Relaxed structures from a DFT study of Bi on Ga's site in GaAs (F-43m); neutral

They can include metastable forms, forms that only their symmetry keeps from distorting, and reference structures, such as a clean host or a free molecule. Many lattices were held, and may come from another functional.

A supercell with the defect (32 As, 1 Bi and 31 Ga atoms), relaxed in r2SCAN:
64
Lattice="0 11.3437 0 -11.3437 0 0 0 0 11.3437" pbc="T T T"
Ga -8.45 2.884 0.003
Ga -2.879 2.885 0.01
Ga -11.336 5.669 0.007
Ga -5.665 5.67 0.006
Ga -8.449 8.455 0.011
Ga -2.879 8.455 0.004
Bi -11.336 11.341 0.007
Ga -5.664 11.341 0.007
As -4.248 1.416 1.426
As -7.057 4.277 1.43
As -1.411 4.254 1.426
As -9.918 7.085 1.426
As -4.272 7.062 1.43
As -7.08 9.923 1.426
As -9.731 1.602 1.612
As -1.597 9.737 1.612
Ga -5.665 2.836 2.844
Ga -8.499 5.669 2.845
Ga -2.831 5.669 2.844
Ga -5.664 8.504 2.845
Ga -2.879 0.001 2.894
Ga -11.34 2.884 2.894
Ga -11.332 8.454 2.894
Ga -8.449 11.337 2.894
As -7.058 1.422 4.285
As -1.411 1.416 4.263
As -9.913 4.277 4.286
As -4.246 4.251 4.26
As -7.083 7.088 4.261
As -1.417 7.063 4.285
As -9.918 9.923 4.263
As -4.272 9.918 4.286
Ga -8.499 2.836 5.679
Ga -2.831 2.835 5.678
Ga -11.337 5.67 5.678
Ga -5.664 5.669 5.679
Ga -8.499 8.503 5.679
Ga -2.831 8.504 5.679
Ga -11.336 11.341 5.679
Ga -5.665 11.342 5.678
As -9.918 1.416 7.095
As -4.272 1.421 7.071
As -7.083 4.251 7.097
As -1.416 4.277 7.071
As -9.913 7.062 7.071
As -4.246 7.088 7.097
As -7.057 9.918 7.071
As -1.411 9.923 7.095
Ga -8.449 0.001 8.464
Ga -5.665 2.835 8.513
Ga -11.333 2.885 8.464
Ga -8.499 5.669 8.512
Ga -2.83 5.67 8.513
Ga -11.34 8.455 8.465
Ga -5.664 8.504 8.513
Ga -2.879 11.338 8.464
As -1.597 1.602 9.747
As -9.731 9.737 9.747
As -7.08 1.416 9.933
As -9.918 4.254 9.932
As -4.272 4.277 9.927
As -7.058 7.063 9.926
As -1.411 7.085 9.932
As -4.248 9.923 9.933

A supercell with the defect (108 As, 1 Bi and 107 Ga atoms), relaxed in r2SCAN:
216
Lattice="0 17.0155 0 -17.0155 0 0 0 0 17.0155" pbc="T T T"
Ga -11.337 0 0
Ga -5.678 0 0
Bi 0 0 0
Ga -8.508 2.84 0
Ga -2.896 2.896 0.002
Ga -11.316 5.699 -0.001
Ga -5.699 5.699 0
Ga 0 5.678 0
Ga -14.176 8.508 0
Ga -8.508 8.508 0
Ga -2.839 8.508 0
Ga -11.316 11.317 0
Ga -5.699 11.317 -0.001
Ga 0 11.338 0
Ga -14.119 14.12 0.002
Ga -8.508 14.176 0
As -9.924 1.419 1.42
As -4.259 1.418 1.419
As -12.72 4.296 1.422
As -7.093 4.258 1.42
As -1.419 4.259 1.419
As -15.596 7.092 1.42
As -9.913 7.103 1.424
As -4.258 7.093 1.42
As -12.757 9.922 1.42
As -7.103 9.913 1.424
As -1.42 9.923 1.42
As -4.296 12.719 1.422
As -15.597 12.757 1.419
As -9.922 12.757 1.42
As -12.757 15.597 1.419
As -7.092 15.596 1.42
As -15.403 1.613 1.613
As -1.613 15.402 1.613
Ga -8.508 0 2.839
Ga -11.336 2.84 2.84
Ga -5.676 2.838 2.838
Ga -14.175 5.68 2.84
Ga -8.507 5.674 2.84
Ga -2.838 5.676 2.838
Ga -11.341 8.509 2.84
Ga -5.674 8.507 2.84
Ga 0 8.508 2.839
Ga -14.177 11.339 2.838
Ga -8.509 11.342 2.84
Ga -2.84 11.336 2.84
Ga -11.339 14.177 2.838
Ga -5.679 14.176 2.84
Ga -2.896 0.002 2.896
Ga -0.002 2.896 2.896
Ga -17.013 14.12 2.896
Ga -14.119 17.014 2.896
As -12.72 1.422 4.296
As -7.093 1.42 4.258
As -1.419 1.418 4.259
As -15.593 4.296 4.296
As -9.922 4.258 4.258
As -4.255 4.254 4.255
As -12.757 7.093 4.258
As -7.09 7.09 4.257
As -1.42 7.093 4.258
As -15.596 9.922 4.258
As -9.926 9.926 4.257
As -4.258 9.922 4.258
As -1.422 12.719 4.296
As -12.761 12.761 4.255
As -7.093 12.757 4.258
As -15.597 15.597 4.259
As -9.922 15.595 4.258
As -4.296 15.593 4.296
Ga -11.316 0 5.699
Ga -5.699 0.001 5.699
Ga 0 0 5.678
Ga -14.175 2.84 5.679
Ga -8.507 2.84 5.674
Ga -2.838 2.838 5.676
Ga -11.342 5.674 5.673
Ga -5.672 5.673 5.672
Ga 0 5.699 5.699
Ga -14.175 8.509 5.674
Ga -8.508 8.508 5.673
Ga -2.84 8.507 5.674
Ga -11.343 11.343 5.672
Ga -5.673 11.342 5.673
Ga 0.001 11.317 5.699
Ga -14.177 14.177 5.676
Ga -8.509 14.176 5.674
Ga -2.84 14.176 5.679
As -15.596 1.419 7.092
As -9.913 1.424 7.103
As -4.258 1.42 7.093
As -12.757 4.258 7.093
As -7.09 4.257 7.09
As -1.42 4.258 7.093
As -15.591 7.103 7.103
As -9.925 7.091 7.091
As -4.257 7.09 7.09
As -12.759 9.926 7.09
As -7.091 9.925 7.091
As -1.424 9.913 7.103
As -15.596 12.757 7.093
As -9.926 12.758 7.09
As -4.258 12.757 7.093
As -12.757 15.595 7.093
As -7.103 15.591 7.103
As -1.42 15.596 7.092
Ga -14.176 0 8.508
Ga -8.508 0 8.508
Ga -2.839 0 8.508
Ga -11.341 2.84 8.509
Ga -5.674 2.84 8.507
Ga 0 2.84 8.508
Ga -14.175 5.674 8.509
Ga -8.508 5.673 8.508
Ga -2.84 5.674 8.507
Ga -11.342 8.508 8.508
Ga -5.673 8.508 8.508
Ga 0 8.508 8.508
Ga -14.175 11.342 8.507
Ga -8.508 11.342 8.508
Ga -2.84 11.342 8.509
Ga -11.341 14.176 8.507
Ga -5.674 14.176 8.509
Ga 0 14.176 8.508
As -12.757 1.42 9.922
As -7.103 1.424 9.913
As -1.42 1.419 9.924
As -15.596 4.258 9.922
As -9.926 4.257 9.926
As -4.258 4.258 9.922
As -12.759 7.09 9.926
As -7.091 7.091 9.925
As -1.424 7.103 9.913
As -15.591 9.913 9.913
As -9.925 9.925 9.925
As -4.257 9.926 9.926
As -12.757 12.757 9.922
As -7.09 12.758 9.926
As -1.42 12.757 9.922
As -15.596 15.596 9.924
As -9.913 15.591 9.913
As -4.258 15.595 9.922
Ga -11.316 0.001 11.316
Ga -5.699 0 11.316
Ga 0 0 11.337
Ga -14.177 2.838 11.339
Ga -8.509 2.84 11.341
Ga -2.84 2.84 11.336
Ga -11.343 5.673 11.343
Ga -5.673 5.674 11.342
Ga 0.001 5.699 11.316
Ga -14.175 8.507 11.341
Ga -8.508 8.508 11.342
Ga -2.84 8.509 11.341
Ga -11.342 11.342 11.342
Ga -5.672 11.343 11.343
Ga 0 11.317 11.316
Ga -14.175 14.176 11.336
Ga -8.507 14.176 11.341
Ga -2.838 14.177 11.339
As -4.296 1.422 12.72
As -1.422 4.296 12.72
As -15.593 12.719 12.72
As -12.72 15.593 12.72
As -15.597 1.418 12.757
As -9.922 1.42 12.758
As -12.761 4.254 12.761
As -7.093 4.258 12.757
As -15.596 7.093 12.758
As -9.926 7.09 12.759
As -4.258 7.093 12.757
As -12.757 9.922 12.757
As -7.09 9.926 12.759
As -1.42 9.922 12.758
As -9.922 12.757 12.757
As -4.255 12.761 12.761
As -7.093 15.595 12.758
As -1.419 15.597 12.757
Ga -14.119 0.002 14.119
Ga -17.013 2.896 14.119
Ga -0.002 14.12 14.119
Ga -2.896 17.014 14.119
Ga -8.508 0 14.176
Ga -11.339 2.838 14.177
Ga -5.679 2.84 14.175
Ga -14.177 5.676 14.177
Ga -8.509 5.674 14.175
Ga -2.84 5.68 14.175
Ga -11.341 8.507 14.175
Ga -5.674 8.509 14.175
Ga 0 8.508 14.176
Ga -14.175 11.336 14.175
Ga -8.507 11.342 14.175
Ga -2.838 11.339 14.177
Ga -11.336 14.176 14.175
Ga -5.676 14.177 14.177
As -1.613 1.613 15.403
As -15.403 15.402 15.403
As -12.757 1.418 15.597
As -7.092 1.419 15.596
As -15.597 4.259 15.597
As -9.922 4.258 15.596
As -4.296 4.296 15.593
As -12.757 7.093 15.596
As -7.103 7.103 15.591
As -1.42 7.092 15.596
As -15.596 9.923 15.596
As -9.913 9.913 15.591
As -4.258 9.922 15.596
As -12.72 12.719 15.593
As -7.093 12.757 15.596
As -1.419 12.757 15.597
As -9.924 15.596 15.596
As -4.259 15.597 15.597
Ga -14.119 2.896 17.013
Ga -2.896 14.12 17.013

A supercell with the defect (32 As, 1 Bi and 31 Ga atoms), relaxed in HSE06 with r2SCAN's correction to the forces for the k-mesh:
64
Lattice="0 11.3332 0 -11.3332 0 0 0 0 11.3332" pbc="T T T"
Ga -5.667 0 0
Bi 0 0 0
Ga -2.884 2.883 0.005
Ga -5.667 5.666 0
Ga 0 5.666 0
Ga -8.45 8.45 0.005
As -4.252 1.418 1.417
As -7.059 4.275 1.422
As -1.417 4.253 1.417
As -9.916 7.081 1.417
As -4.274 7.059 1.422
As -7.081 9.916 1.417
As -9.733 1.6 1.6
As -1.6 9.734 1.6
Ga -5.667 2.835 2.835
Ga -8.499 5.666 2.835
Ga -2.835 5.666 2.835
Ga -5.667 8.498 2.835
Ga -2.884 0.004 2.884
Ga -0.005 2.883 2.884
Ga -11.329 8.45 2.884
Ga -8.45 11.329 2.884
As -4.249 4.25 4.249
As -7.083 7.084 4.249
As -7.059 1.423 4.274
As -1.417 1.418 4.252
As -9.911 4.275 4.274
As -1.422 7.059 4.274
As -9.916 9.916 4.252
As -4.274 9.911 4.274
Ga -5.667 0 5.667
Ga 0 0 5.667
Ga -8.499 2.835 5.667
Ga -2.835 2.835 5.667
Ga -5.667 5.666 5.667
Ga 0 5.666 5.667
Ga -8.499 8.498 5.667
Ga -2.835 8.498 5.667
As -9.916 1.418 7.081
As -4.274 1.423 7.059
As -7.083 4.25 7.083
As -1.422 4.275 7.059
As -9.911 7.059 7.059
As -4.249 7.084 7.083
As -7.059 9.911 7.059
As -1.417 9.916 7.081
Ga -8.45 0.004 8.45
Ga -5.667 2.835 8.499
Ga -11.329 2.883 8.45
Ga -8.499 5.666 8.499
Ga -2.835 5.666 8.499
Ga -0.005 8.45 8.45
Ga -5.667 8.498 8.499
Ga -2.884 11.329 8.45
As -1.6 1.6 9.733
As -9.733 9.734 9.733
As -7.081 1.418 9.916
As -9.916 4.253 9.916
As -4.274 4.275 9.911
As -7.059 7.059 9.911
As -1.417 7.081 9.916
As -4.252 9.916 9.916
Ga -8.45 2.883 11.329
Ga -2.884 8.45 11.329

A supercell with the defect (32 As, 1 Bi and 31 Ga atoms), relaxed in PBEsol with r2SCAN's correction to the forces for the k-mesh:
64
Lattice="0 11.3667 0 -11.3667 0 0 0 0 11.3667" pbc="T T T"
Ga -2.882 2.894 0.002
Ga -5.692 5.675 0.001
Ga -8.472 8.484 0.003
Bi -0.053 11.313 0.054
As -4.262 1.429 1.416
As -7.09 4.277 1.428
As -1.416 4.272 1.417
As -9.937 7.104 1.416
As -4.292 7.075 1.42
As -7.094 9.949 1.417
As -9.78 1.585 1.577
As -1.667 9.698 1.669
Ga -5.681 2.845 2.841
Ga -8.521 5.685 2.842
Ga -2.841 5.688 2.84
Ga -5.678 8.526 2.841
Ga -2.9 0.021 2.901
Ga -0.001 2.894 2.883
Ga -11.344 8.466 2.901
Ga -8.472 11.364 2.883
As -7.08 1.429 4.283
As -1.415 1.429 4.263
As -9.938 4.288 4.284
As -4.258 4.265 4.259
As -7.101 7.108 4.259
As -1.422 7.075 4.291
As -4.292 9.946 4.292
As -9.937 9.951 4.263
Ga -11.362 0.004 5.68
Ga -5.692 -0.001 5.691
Ga -8.52 2.848 5.679
Ga -2.842 2.845 5.681
Ga -5.68 5.686 5.681
Ga -0.003 5.675 5.691
Ga -8.521 8.524 5.682
Ga -2.841 8.526 5.679
As -9.94 1.425 7.096
As -4.283 1.429 7.079
As -7.101 4.266 7.101
As -1.428 4.277 7.09
As -9.938 7.083 7.079
As -4.258 7.108 7.102
As -7.089 9.938 7.09
As -1.416 9.949 7.096
Ga -8.478 0.016 8.48
Ga -5.679 2.847 8.519
Ga -11.35 2.888 8.479
Ga -8.52 5.688 8.519
Ga -2.842 5.686 8.522
Ga -5.681 8.525 8.522
Ga -0.001 8.484 8.474
Ga -2.882 11.365 8.473
As -1.575 1.586 9.781
As -9.78 9.791 9.782
As -7.095 1.425 9.942
As -9.94 4.271 9.942
As -4.283 4.287 9.938
As -7.08 7.084 9.937
As -1.415 7.104 9.938
As -4.262 9.951 9.939
Ga -2.899 8.466 11.346
Ga -5.678 0.004 11.363
Ga -8.479 2.887 11.351
Ga -11.362 5.687 11.363

A supercell with the defect (32 As, 1 Bi and 31 Ga atoms), relaxed in PBEsol with r2SCAN's correction to the forces for the k-mesh:
64
Lattice="0 11.3667 0 -11.3667 0 0 0 0 11.3667" pbc="T T T"
Ga -5.684 0 0
Bi 0 0 0
Ga -2.892 2.891 0.009
Ga -5.684 5.683 0
Ga 0 5.683 0
Ga -8.475 8.474 0.009
As -4.266 1.422 1.421
As -7.081 4.286 1.427
As -1.421 4.267 1.421
As -9.945 7.101 1.421
As -4.285 7.081 1.427
As -7.1 9.946 1.421
As -9.765 1.602 1.601
As -1.601 9.765 1.601
Ga -5.685 2.843 2.844
Ga -8.523 5.682 2.844
Ga -2.844 5.684 2.844
Ga -5.683 8.523 2.844
Ga -2.892 0.008 2.892
Ga -0.009 2.891 2.892
Ga -11.358 8.474 2.892
Ga -8.475 11.358 2.892
As -7.081 1.427 4.285
As -1.421 1.422 4.266
As -9.939 4.286 4.285
As -4.262 4.262 4.262
As -7.104 7.105 4.262
As -1.427 7.081 4.285
As -9.945 9.946 4.266
As -4.285 9.94 4.285
Ga -5.684 0 5.684
Ga 0 0 5.684
Ga -8.523 2.843 5.683
Ga -2.844 2.843 5.685
Ga -5.684 5.683 5.684
Ga 0 5.683 5.684
Ga -8.523 8.523 5.685
Ga -2.844 8.523 5.683
As -9.945 1.422 7.1
As -4.285 1.427 7.081
As -7.104 4.262 7.104
As -1.427 4.286 7.081
As -9.939 7.081 7.081
As -4.262 7.105 7.104
As -7.081 9.94 7.081
As -1.421 9.946 7.1
Ga -8.475 0.008 8.475
Ga -5.683 2.843 8.523
Ga -11.358 2.891 8.475
Ga -8.523 5.684 8.523
Ga -2.844 5.682 8.523
Ga -5.685 8.523 8.523
Ga -0.009 8.474 8.475
Ga -2.892 11.358 8.475
As -1.601 1.602 9.765
As -9.765 9.765 9.765
As -7.1 1.422 9.945
As -9.945 4.267 9.945
As -4.285 4.286 9.939
As -7.081 7.081 9.939
As -1.421 7.101 9.945
As -4.266 9.946 9.945
Ga -8.475 2.891 11.358
Ga -2.892 8.474 11.358
